Computed properties of Al3Au4Zn (P4/mmm)

Al3Au4Zn was built from Mg3Au4Zn (P4/mmm) by replacing Mg by Al.

The geometry is from r2SCAN (our DFT code, 500 eV cutoff) under symmetry constraints. Values from PBEsol (our DFT code), the machine-learned potential PET-MAD-S 1.6 and GAM (VASP) follow a separate relaxation.

Computing times, on virtual CPUs of a shared AMD EPYC server
Method | k-points | One run
r2SCAN (our DFT code) | 12×12×3 | 50 s on 1 CPU
r2SCAN (VASP) | 12×12×3 | not given
PBEsol (our DFT code) | 12×12×3 | 34 s on 1 CPU
GAM (VASP) | 12×12×3 | not given
rSCAN (VASP) | 12×12×3 | not given
HSE06 (our DFT code) | 10×10×3 | 36 s on 6 CPUs
PET-MAD-S 1.6 | n/a | under 1 s on 1 CPU
One run is the wall time to compute the 8-atom cell from scratch, at fixed geometry with those k-points, plus any analysis of its bands, orbitals and charges, which differs between methods.

A machine-learned potential finds that this structure, once disturbed, distorts and gains at least 58 meV per atom. GAM is a nonseparable gradient functional of the Minnesota family, made for molecules, including those with transition metals. The density of states is a broadened average over interpolated bands, and can be 20% or more from the value at the Fermi level itself.

data_Al3Au4Zn
_symmetry_space_group_name_H-M 'P4/mmm'
_symmetry_Int_Tables_number 123
_cell_length_a 3.303
_cell_length_b 3.303
_cell_length_c 11.746
_cell_angle_alpha 90
_cell_angle_beta 90
_cell_angle_gamma 90
loop_
_atom_site_label
_atom_site_fract_x
_atom_site_fract_y
_atom_site_fract_z
Al1 0 0 0
Al2 0 0 0.2533
Zn1 0 0 0.5
Au1 0.5 0.5 0.1246
Au2 0.5 0.5 0.3724

Method | Formation energy (eV/atom) | Volume per atom (Å³) | Density of states at E_F (states/eV per atom)
r2SCAN | −0.251 | 16.02 | 0.23
PBEsol | −0.293 | 15.85 | 0.25
PET-MAD-S 1.6 | −0.223 | 16.07 | n/a
GAM | −0.087 | 16.64 | 0.30

It has no band gap in r2SCAN. It has none in HSE06 either.

At 0 K, PBEsol finds almost no stiffness against one strain.